Relaxed structures: Cd2SeTe

In strained Cd2SeTe, one Te atom in 7 was replaced by P or Sb. All runs used one cell of 28 atoms, in which the atoms and the lattice normal to the strained plane relaxed.

Cd2SeTe (R3m), under -2.4% of biaxial strain in the (0001) plane ({111} on the underlying cubic axes), relaxed in PBEsol (GPAW) (doubtful):
{"group": "R3m", "cell": {"a": 4.343, "c": 22.13}, "sites": [["Cd", "3a", 0, 0, 0.5036], ["Cd", "3a", 0, 0, 0.9936], ["Se", "3a", 0, 0, 0.8754], ["Te", "3a", 0, 0, 0.3775]]}

P substituting for Te in Cd2SeTe (R3m), under -2.4% of biaxial strain in the (0001) plane ({111} on the underlying cubic axes), 1 in 7, relaxed in PBEsol (GPAW):
{"group": "R3", "cell": {"a": 11.491, "c": 21.893}, "sites": [["Cd", "3a", 0, 0, 0.3481], ["Cd", "3a", 0, 0, 0.8505], ["Cd", "9b", 0.0458, 0.237, 0.028], ["Cd", "9b", 0.0484, 0.2379, 0.517], ["Cd", "9b", 0.1416, 0.7155, 0.3624], ["Cd", "9b", 0.1619, 0.7082, 0.8544], ["P", "3a", 0, 0, 0.2344], ["Se", "3a", 0, 0, 0.7315], ["Se", "9b", 0.0457, 0.2334, 0.3978], ["Se", "9b", 0.1429, 0.7131, 0.7343], ["Te", "9b", 0.0526, 0.2421, 0.9002], ["Te", "9b", 0.1401, 0.7156, 0.2344]]}

Sb substituting for Te in Cd2SeTe (R3m), under -2.4% of biaxial strain in the (0001) plane ({111} on the underlying cubic axes), 1 in 7, relaxed in PBEsol (GPAW) (doubtful):
{"group": "R3", "cell": {"a": 11.491, "c": 22.21}, "sites": [["Cd", "3a", 0, 0, 0.3591], ["Cd", "3a", 0, 0, 0.8498], ["Cd", "9b", 0.0478, 0.2388, 0.0277], ["Cd", "9b", 0.0486, 0.2405, 0.5187], ["Cd", "9b", 0.1447, 0.7179, 0.3607], ["Cd", "9b", 0.1486, 0.7117, 0.8489], ["Sb", "3a", 0, 0, 0.2365], ["Se", "3a", 0, 0, 0.7321], ["Se", "9b", 0.0466, 0.2376, 0.401], ["Se", "9b", 0.1416, 0.7148, 0.7312], ["Te", "9b", 0.0522, 0.2396, 0.9014], ["Te", "9b", 0.1419, 0.7152, 0.2346]]}
